Relaxed structures: In2GaAlO6

In In2GaAlO6, one In atom in 6 was replaced by Cd or Sn. All runs used one cell of 30 atoms, in which the atoms and the lattice relaxed.

Cd substituting for In in In2GaAlO6 (P-6m2), 1 in 6, spin-polarized, relaxed in PBE (VASP):
{"group": "P31m", "cell": {"a": 5.785, "c": 12.135}, "sites": [["Al", "3c", 0, 0.3319, 0.4993], ["Cd", "1a", 0, 0, 0.7469], ["Ga", "3c", 0, 0.6668, 0.9995], ["In", "1a", 0, 0, 0.2555], ["In", "2b", "1/3", "2/3", 0.2524], ["In", "2b", "1/3", "2/3", 0.7456], ["O", "1a", 0, 0, 0.499], ["O", "1a", 0, 0, 0.9997], ["O", "2b", "1/3", "2/3", 0.0063], ["O", "2b", "1/3", "2/3", 0.4966], ["O", "3c", 0, 0.3348, 0.3441], ["O", "3c", 0, 0.3464, 0.6521], ["O", "3c", 0, 0.6523, 0.8378], ["O", "3c", 0, 0.669, 0.1663]]}

Sn substituting for In in In2GaAlO6 (P-6m2), 1 in 6, relaxed in PBE (VASP):
{"group": "P31m", "cell": {"a": 5.769, "c": 12.262}, "sites": [["Al", "3c", 0, 0.3321, 0.501], ["Ga", "3c", 0, 0.6674, 0.9966], ["In", "1a", 0, 0, 0.7444], ["In", "2b", "1/3", "2/3", 0.2544], ["In", "2b", "1/3", "2/3", 0.7439], ["O", "1a", 0, 0, 0.0006], ["O", "1a", 0, 0, 0.4999], ["O", "2b", "1/3", "2/3", 0.0071], ["O", "2b", "1/3", "2/3", 0.4959], ["O", "3c", 0, 0.3222, 0.3436], ["O", "3c", 0, 0.3341, 0.6539], ["O", "3c", 0, 0.6652, 0.8344], ["O", "3c", 0, 0.6797, 0.1693], ["Sn", "1a", 0, 0, 0.2561]]}
